Relaxed structures: InLiO

Films of InLiO with (110) faces were cut to different thicknesses. Each has the bulk's composition, and bare surfaces. Indices refer to the conventional cell of the ordered crystal (P4/mmm). The in-plane lattice was held at the bulk's, and all atoms relaxed.

The (110) surface of InLiO (P4/mmm), 4.3 Å film, relaxed in PBE (Quantum ESPRESSO):
6
Lattice="4.528 0 0 0 4.2894 0 0 0 15.143" pbc="T T F"
In 0 1.072 6.419
O 2.264 1.072 6.361
Li 2.264 3.217 6.709
Li 2.264 1.072 8.434
In 0 3.217 8.724
O 2.264 3.217 8.782

The (110) surface of InLiO (P4/mmm), 8.6 Å film, relaxed in PBE (Quantum ESPRESSO):
12
Lattice="4.528 0 0 0 4.2894 0 0 0 19.4289" pbc="T T F"
O 2.264 1.072 6.196
In 0 1.072 6.336
Li 2.264 3.217 6.647
In 0 3.217 8.579
O 2.264 3.217 8.621
Li 2.264 1.072 8.774
Li 2.264 3.217 10.655
In 0 1.072 10.849
O 2.264 1.072 10.808
Li 2.264 1.072 12.782
In 0 3.217 13.092
O 2.264 3.217 13.233
